Ga3Al4Sb7 (I-4m2)

This crystal was derived from Ga3Al4As7 (I-4m2; itself made from AlAs by substitution) by replacing As by Sb.

How was it computed?
Structure relaxed by r2SCAN in our DFT code. Relaxed separately: the hybrid HSE06 (our DFT code).

Computing times, on virtual CPUs of a shared AMD EPYC server
Method | k-points | One run
r2SCAN (our DFT code) | 6×6×6 | 1.7 min on 2 CPUs
TPSS (VASP) | 6×6×6 | not given
mTASK (VASP) | 6×6×6 | not given
HSE06 (our DFT code) | 4×4×4 | 87 s on 6 CPUs
LC-ωPBE (our DFT code) | 4×4×4 | 2.5 min on 6 CPUs
One run is the wall time to compute the 14-atom cell from scratch, at fixed geometry with those k-points, plus any analysis of its bands, orbitals and charges, which differs between methods. Semilocal runs correct the energies, forces and stresses of HSE06 (our DFT code) and LC-ωPBE (our DFT code) for a coarse k-mesh, and a single run's time leaves them out.

Spin-orbit coupling is left out of the properties listed below, though the crystal holds Sb. For the thermal conductivity, force constants were fitted to randomly displaced supercells, with k-meshes of their own, for the phonons' Boltzmann equation with three-phonon, four-phonon and isotope scattering. The crystal is perfect, ordered and at its 0 K volume, and conduction and scattering by electrons are left out. With r2SCAN or PBEsol, half of about 90 measured crystals came within a fifth and nine in ten within a factor of 2, not counting the softest and most anharmonic, for which no value is given. A random alloy can conduct several times less than an ordered one, and tens of times less if its masses differ widely. A learned potential lacks long-range dipole forces, and is typically 10 to 25% from DFT. The HSE06 k-mesh is coarse, which can put its gap about 0.05 eV off.

Where are the atoms?
The crystal is tetragonal (I-4m2). Its primitive cell in extended XYZ format, in Å:
14
Lattice="0 -4.3597 0 -4.3597 0 0 2.1799 -2.1799 -21.513" pbc="T T T"
Al 0 -4.36 -6.163
Al -2.18 -2.18 -15.35
Al 0 -4.36 -18.443
Al -2.18 -2.18 -3.07
Ga -2.18 -2.18 -9.234
Ga 0 -4.36 -12.279
Ga 0 0 0
Sb 0 -2.18 -7.705
Sb -2.18 -4.36 -10.756
Sb 0 -2.18 -13.808
Sb -2.18 -4.36 -16.897
Sb 0 -2.18 -19.985
Sb 0 -2.18 -1.528
Sb -2.18 -4.36 -4.616

What does the calculation predict?
Property | Method and value
Band gap (eV) | r2SCAN gives 1.04, HSE06 gives 1.37
Formation energy (eV/atom) | r2SCAN gives −0.250, HSE06 gives −0.271
Volume per atom (Å³) | r2SCAN gives 29.21, HSE06 gives 29.18
Mean lattice thermal conductivity at 300 K (W/(m K)) | r2SCAN gives 33.2

In r2SCAN the gap is direct; the valence edge is mainly Sb p; the conduction edge is mainly Ga s and Sb s. LC-ωPBE typically makes a semiconductor's gap 4.5 eV too wide. The hybrid LC-ωPBE in our DFT code disagrees on the band gap, giving 5.47 eV. LDA in the program VASP disagrees on the band gap, giving 0.54 eV.

What is known of its stability?
At 0 K, r2SCAN finds no imaginary vibration at the zone centre.